Relaxed structures: CrAl

In CrAl, every Al atom was replaced by Co, Ni, Zn or Ga. Each began in the structure of CrAl, and the atoms and the lattice relaxed within its symmetry.

CrAl (Pm-3m), spin-polarized, relaxed in PBEsol (VASP):
{"group": "Pm-3m", "cell": {"a": 3.016}, "sites": [["Al", "1b", 0.5, 0.5, 0.5], ["Cr", "1a", 0, 0, 0]]}

CrAl (Pm-3m), spin-polarized, relaxed in r2SCAN (VASP):
{"group": "Pm-3m", "cell": {"a": 3.073}, "sites": [["Al", "1b", 0.5, 0.5, 0.5], ["Cr", "1a", 0, 0, 0]]}

CrAl (Pm-3m), spin-polarized, relaxed in r2SCAN-L (VASP):
{"group": "Pm-3m", "cell": {"a": 3.046}, "sites": [["Al", "1b", 0.5, 0.5, 0.5], ["Cr", "1a", 0, 0, 0]]}

CrCo (Pm-3m), spin-polarized, relaxed in PBEsol (VASP) (doubtful):
{"group": "Pm-3m", "cell": {"a": 2.808}, "sites": [["Co", "1b", 0.5, 0.5, 0.5], ["Cr", "1a", 0, 0, 0]]}

CrCo (Pm-3m), spin-polarized, relaxed in r2SCAN (VASP) (doubtful):
{"group": "Pm-3m", "cell": {"a": 2.891}, "sites": [["Co", "1b", 0.5, 0.5, 0.5], ["Cr", "1a", 0, 0, 0]]}

CrCo (Pm-3m), spin-polarized, relaxed in r2SCAN-L (VASP) (doubtful):
{"group": "Pm-3m", "cell": {"a": 2.836}, "sites": [["Co", "1b", 0.5, 0.5, 0.5], ["Cr", "1a", 0, 0, 0]]}

CrNi (Pm-3m), spin-polarized, unstable to distortion according to a learned potential, relaxed in PBEsol (VASP):
{"group": "Pm-3m", "cell": {"a": 2.85}, "sites": [["Cr", "1a", 0, 0, 0], ["Ni", "1b", 0.5, 0.5, 0.5]]}

CrNi (Pm-3m), spin-polarized, unstable to distortion according to a learned potential, relaxed in r2SCAN (VASP):
{"group": "Pm-3m", "cell": {"a": 2.909}, "sites": [["Cr", "1a", 0, 0, 0], ["Ni", "1b", 0.5, 0.5, 0.5]]}

CrNi (Pm-3m), spin-polarized, unstable to distortion according to a learned potential, relaxed in r2SCAN-L (VASP):
{"group": "Pm-3m", "cell": {"a": 2.901}, "sites": [["Cr", "1a", 0, 0, 0], ["Ni", "1b", 0.5, 0.5, 0.5]]}

CrZn (Pm-3m), spin-polarized, relaxed in PBEsol (VASP):
{"group": "Pm-3m", "cell": {"a": 2.996}, "sites": [["Cr", "1a", 0, 0, 0], ["Zn", "1b", 0.5, 0.5, 0.5]]}

CrZn (Pm-3m), spin-polarized, relaxed in r2SCAN (VASP):
{"group": "Pm-3m", "cell": {"a": 3.079}, "sites": [["Cr", "1a", 0, 0, 0], ["Zn", "1b", 0.5, 0.5, 0.5]]}

CrZn (Pm-3m), spin-polarized, relaxed in r2SCAN-L (VASP):
{"group": "Pm-3m", "cell": {"a": 3.065}, "sites": [["Cr", "1a", 0, 0, 0], ["Zn", "1b", 0.5, 0.5, 0.5]]}

CrGa (Pm-3m), spin-polarized, relaxed in PBEsol (VASP):
{"group": "Pm-3m", "cell": {"a": 3.01}, "sites": [["Cr", "1a", 0, 0, 0], ["Ga", "1b", 0.5, 0.5, 0.5]]}

CrGa (Pm-3m), spin-polarized, relaxed in r2SCAN (VASP):
{"group": "Pm-3m", "cell": {"a": 3.089}, "sites": [["Cr", "1a", 0, 0, 0], ["Ga", "1b", 0.5, 0.5, 0.5]]}

CrGa (Pm-3m), spin-polarized, relaxed in r2SCAN-L (VASP):
{"group": "Pm-3m", "cell": {"a": 3.067}, "sites": [["Cr", "1a", 0, 0, 0], ["Ga", "1b", 0.5, 0.5, 0.5]]}

CrCo (Pm-3m), held on the lattice of CrAl, spin-polarized, relaxed in PBEsol (VASP):
{"group": "Pm-3m", "cell": {"a": 3.016}, "sites": [["Co", "1b", 0.5, 0.5, 0.5], ["Cr", "1a", 0, 0, 0]]}

CrCo (Pm-3m), held on the lattice of CrAl, spin-polarized, relaxed in r2SCAN (VASP):
{"group": "Pm-3m", "cell": {"a": 3.074}, "sites": [["Co", "1b", 0.5, 0.5, 0.5], ["Cr", "1a", 0, 0, 0]]}

CrCo (Pm-3m), held on the lattice of CrAl, spin-polarized, relaxed in r2SCAN-L (VASP):
{"group": "Pm-3m", "cell": {"a": 3.046}, "sites": [["Co", "1b", 0.5, 0.5, 0.5], ["Cr", "1a", 0, 0, 0]]}
